Crystal record: Ti2Pt2Se7Te (P3m1)

Ti2Pt2Se7Te was modelled from Zr2Pt2Se7Te (P3m1; itself made from PtSe2 by substitution) by replacing Zr by Ti.

How was it computed?
VASP relaxed the cell in rev-vdW-DF2, with PBE PAW potentials (Ti_sv, Se, Te, Pt), a 450 eV cutoff, Gaussian smearing of 0.1 eV.

Computing times, on virtual CPUs of a shared Intel Xeon server
Method | k-points | One run
rev-vdW-DF2 (VASP) | 10×10×2 | 4.3 min on 16 CPUs
r2SCAN+rVV10 (VASP) | 10×10×2 | 11 min on 2 CPUs
MS0 (VASP) | 10×10×2 | 7.8 min on 2 CPUs
HSE06 (VASP) | 6×6×1 | 13 min on 16 CPUs
One run is the wall time to compute the 12-atom cell from scratch, at fixed geometry with those k-points, plus any analysis of its bands, orbitals and charges, which differs between methods.

Where are the atoms?
data_Ti2Pt2Se7Te
_symmetry_space_group_name_H-M 'P3m1'
_symmetry_Int_Tables_number 156
_cell_length_a 3.697
_cell_length_b 3.697
_cell_length_c 22.652
_cell_angle_alpha 90
_cell_angle_beta 90
_cell_angle_gamma 120
loop_
_atom_site_label
_atom_site_fract_x
_atom_site_fract_y
_atom_site_fract_z
Se1 0.6667 0.3333 0.1814
Se2 0.3333 0.6667 0.0627
Se3 0.6667 0.3333 0.4377
Se4 0.3333 0.6667 0.3117
Se5 0.6667 0.3333 0.6839
Se6 0.3333 0.6667 0.568
Se7 0.6667 0.3333 0.9443
Ti1 0 0 0.2469
Ti2 0 0 0.5023
Te1 0.3333 0.6667 0.8129
Pt1 0 0 0.0034
Pt2 0 0 0.7448

Ti has 6 Se at 2.59 to 2.60 Å.

What does the calculation predict?
Property | rev-vdW-DF2
Formation energy (eV/atom) | −0.719
Volume per atom (Å³) | 22.35

It has no band gap in rev-vdW-DF2.